Relaxed structures: SiSn

Films of SiSn with (001) faces were cut to different thicknesses. Hydrogen caps every broken bond. The in-plane lattice was held at the bulk's, and all atoms relaxed.

The (001) surface of SiSn (Pmma), 6.1 Å film, hydrogen-capped, relaxed in r2SCAN (VASP):
8
Lattice="4.1823 0 0 0 4.2559 0 0 0 19.5757" pbc="T T F"
H 0.267 0 6.6
H 1.824 0 6.6
Sn 3.137 0 7.677
Si 3.137 2.128 9.156
Si 1.046 2.128 10.42
Sn 1.046 0 11.899
H 2.358 0 12.976
H 3.916 0 12.976

The (001) surface of SiSn (Pmma), 6.1 Å film, hydrogen-capped, relaxed in PBE (GPAW):
8
Lattice="4.2154 0 0 0 4.2939 0 0 0 19.5757" pbc="T T F"
H 0.281 0 6.588
H 1.827 0 6.588
Sn 3.162 0 7.665
Si 3.162 2.147 9.152
Si 1.054 2.147 10.424
Sn 1.054 0 11.911
H 2.388 0 12.988
H 3.935 0 12.988

The (001) surface of SiSn (Pmma), 12.2 Å film, hydrogen-capped, relaxed in r2SCAN (VASP):
12
Lattice="4.1823 0 0 0 4.2559 0 0 0 25.6891" pbc="T T F"
H 0.268 0 6.631
H 1.823 0 6.631
Sn 3.137 0 7.708
Si 3.137 2.128 9.191
Si 1.046 2.128 10.454
Sn 1.046 0 11.944
Sn 3.137 0 13.745
Si 3.137 2.128 15.235
Si 1.046 2.128 16.498
Sn 1.046 0 17.981
H 2.36 0 19.058
H 3.914 0 19.058

The (001) surface of SiSn (Pmma), 12.2 Å film, hydrogen-capped, relaxed in PBE (GPAW):
12
Lattice="4.2154 0 0 0 4.2939 0 0 0 25.6891" pbc="T T F"
H 0.283 0 6.597
H 1.825 0 6.597
Sn 3.162 0 7.674
Si 3.162 2.147 9.165
Si 1.054 2.147 10.436
Sn 1.054 0 11.936
Sn 3.162 0 13.753
Si 3.162 2.147 15.253
Si 1.054 2.147 16.524
Sn 1.054 0 18.016
H 2.391 0 19.092
H 3.932 0 19.092

The (001) surface of SiSn (Pmma), 18.3 Å film, hydrogen-capped, relaxed in r2SCAN (VASP):
16
Lattice="4.1823 0 0 0 4.2559 0 0 0 31.8024" pbc="T T F"
H 0.269 0 6.664
H 1.822 0 6.664
Sn 3.137 0 7.741
Si 3.137 2.128 9.223
Si 1.046 2.128 10.486
Sn 1.046 0 11.976
Sn 3.137 0 13.778
Si 3.137 2.128 15.27
Si 1.046 2.128 16.532
Sn 1.046 0 18.025
Sn 3.137 0 19.826
Si 3.137 2.128 21.317
Si 1.046 2.128 22.579
Sn 1.046 0 24.061
H 2.36 0 25.138
H 3.914 0 25.138

The (001) surface of SiSn (Pmma), 18.3 Å film, hydrogen-capped, relaxed in PBE (GPAW):
16
Lattice="4.2154 0 0 0 4.2939 0 0 0 31.8024" pbc="T T F"
H 0.284 0 6.606
H 1.824 0 6.606
Sn 3.162 0 7.681
Si 3.162 2.147 9.174
Si 1.054 2.147 10.443
Sn 1.054 0 11.944
Sn 3.162 0 13.763
Si 3.162 2.147 15.267
Si 1.054 2.147 16.536
Sn 1.054 0 18.039
Sn 3.162 0 19.859
Si 3.162 2.147 21.359
Si 1.054 2.147 22.629
Sn 1.054 0 24.121
H 2.391 0 25.197
H 3.932 0 25.197
